Relaxed structures: ScInGa2N4

In ScInGa2N4, every Ga atom was replaced by B or Al. Each began in the structure of ScInGa2N4, and the atoms and the lattice relaxed within its symmetry.

ScInGa2N4 (P4/mmm), unstable to distortion according to a learned potential, relaxed in r2SCAN (VASP):
{"group": "P4/mmm", "cell": {"a": 4.446, "c": 4.426}, "sites": [["Ga", "2e", 0, 0.5, 0.5], ["In", "1c", 0.5, 0.5, 0], ["N", "1b", 0, 0, 0.5], ["N", "1d", 0.5, 0.5, 0.5], ["N", "2f", 0, 0.5, 0], ["Sc", "1a", 0, 0, 0]]}

ScInGa2N4 (P4/mmm), unstable to distortion according to a learned potential, relaxed in PBEsol (VASP):
{"group": "P4/mmm", "cell": {"a": 4.434, "c": 4.419}, "sites": [["Ga", "2e", 0, 0.5, 0.5], ["In", "1c", 0.5, 0.5, 0], ["N", "1b", 0, 0, 0.5], ["N", "1d", 0.5, 0.5, 0.5], ["N", "2f", 0, 0.5, 0], ["Sc", "1a", 0, 0, 0]]}

ScInGa2N4 (P4/mmm), unstable to distortion according to a learned potential, relaxed in SCAN (VASP):
{"group": "P4/mmm", "cell": {"a": 4.436, "c": 4.42}, "sites": [["Ga", "2e", 0, 0.5, 0.5], ["In", "1c", 0.5, 0.5, 0], ["N", "1b", 0, 0, 0.5], ["N", "1d", 0.5, 0.5, 0.5], ["N", "2f", 0, 0.5, 0], ["Sc", "1a", 0, 0, 0]]}

ScInGa2N4 (P4/mmm), unstable to distortion according to a learned potential, relaxed in SCAN+rVV10 (VASP):
{"group": "P4/mmm", "cell": {"a": 4.428, "c": 4.414}, "sites": [["Ga", "2e", 0, 0.5, 0.5], ["In", "1c", 0.5, 0.5, 0], ["N", "1b", 0, 0, 0.5], ["N", "1d", 0.5, 0.5, 0.5], ["N", "2f", 0, 0.5, 0], ["Sc", "1a", 0, 0, 0]]}

ScInB2N4 (P4/mmm), unstable to distortion according to a learned potential, relaxed in PBEsol (VASP):
{"group": "P4/mmm", "cell": {"a": 4.247, "c": 4.214}, "sites": [["B", "2e", 0, 0.5, 0.5], ["In", "1c", 0.5, 0.5, 0], ["N", "1b", 0, 0, 0.5], ["N", "1d", 0.5, 0.5, 0.5], ["N", "2f", 0, 0.5, 0], ["Sc", "1a", 0, 0, 0]]}

ScInB2N4 (P4/mmm), unstable to distortion according to a learned potential, relaxed in SCAN+rVV10 (VASP):
{"group": "P4/mmm", "cell": {"a": 4.264, "c": 4.218}, "sites": [["B", "2e", 0, 0.5, 0.5], ["In", "1c", 0.5, 0.5, 0], ["N", "1b", 0, 0, 0.5], ["N", "1d", 0.5, 0.5, 0.5], ["N", "2f", 0, 0.5, 0], ["Sc", "1a", 0, 0, 0]]}

ScInAl2N4 (P4/mmm), unstable to distortion according to a learned potential, relaxed in r2SCAN (VASP):
{"group": "P4/mmm", "cell": {"a": 4.375, "c": 4.356}, "sites": [["Al", "2e", 0, 0.5, 0.5], ["In", "1c", 0.5, 0.5, 0], ["N", "1b", 0, 0, 0.5], ["N", "1d", 0.5, 0.5, 0.5], ["N", "2f", 0, 0.5, 0], ["Sc", "1a", 0, 0, 0]]}

ScInAl2N4 (P4/mmm), unstable to distortion according to a learned potential, relaxed in PBEsol (VASP):
{"group": "P4/mmm", "cell": {"a": 4.367, "c": 4.347}, "sites": [["Al", "2e", 0, 0.5, 0.5], ["In", "1c", 0.5, 0.5, 0], ["N", "1b", 0, 0, 0.5], ["N", "1d", 0.5, 0.5, 0.5], ["N", "2f", 0, 0.5, 0], ["Sc", "1a", 0, 0, 0]]}

ScInAl2N4 (P4/mmm), unstable to distortion according to a learned potential, relaxed in SCAN (VASP):
{"group": "P4/mmm", "cell": {"a": 4.37, "c": 4.352}, "sites": [["Al", "2e", 0, 0.5, 0.5], ["In", "1c", 0.5, 0.5, 0], ["N", "1b", 0, 0, 0.5], ["N", "1d", 0.5, 0.5, 0.5], ["N", "2f", 0, 0.5, 0], ["Sc", "1a", 0, 0, 0]]}

ScInAl2N4 (P4/mmm), unstable to distortion according to a learned potential, relaxed in SCAN+rVV10 (VASP):
{"group": "P4/mmm", "cell": {"a": 4.364, "c": 4.346}, "sites": [["Al", "2e", 0, 0.5, 0.5], ["In", "1c", 0.5, 0.5, 0], ["N", "1b", 0, 0, 0.5], ["N", "1d", 0.5, 0.5, 0.5], ["N", "2f", 0, 0.5, 0], ["Sc", "1a", 0, 0, 0]]}

ScInAl2N4 (P4/mmm), held on the lattice of ScInGa2N4, relaxed in r2SCAN (VASP):
{"group": "P4/mmm", "cell": {"a": 4.446, "c": 4.426}, "sites": [["Al", "2e", 0, 0.5, 0.5], ["In", "1c", 0.5, 0.5, 0], ["N", "1b", 0, 0, 0.5], ["N", "1d", 0.5, 0.5, 0.5], ["N", "2f", 0, 0.5, 0], ["Sc", "1a", 0, 0, 0]]}

ScInAl2N4 (P4/mmm), held on the lattice of ScInGa2N4, relaxed in PBEsol (VASP):
{"group": "P4/mmm", "cell": {"a": 4.434, "c": 4.419}, "sites": [["Al", "2e", 0, 0.5, 0.5], ["In", "1c", 0.5, 0.5, 0], ["N", "1b", 0, 0, 0.5], ["N", "1d", 0.5, 0.5, 0.5], ["N", "2f", 0, 0.5, 0], ["Sc", "1a", 0, 0, 0]]}

ScInAl2N4 (P4/mmm), held on the lattice of ScInGa2N4, relaxed in SCAN+rVV10 (VASP):
{"group": "P4/mmm", "cell": {"a": 4.428, "c": 4.414}, "sites": [["Al", "2e", 0, 0.5, 0.5], ["In", "1c", 0.5, 0.5, 0], ["N", "1b", 0, 0, 0.5], ["N", "1d", 0.5, 0.5, 0.5], ["N", "2f", 0, 0.5, 0], ["Sc", "1a", 0, 0, 0]]}
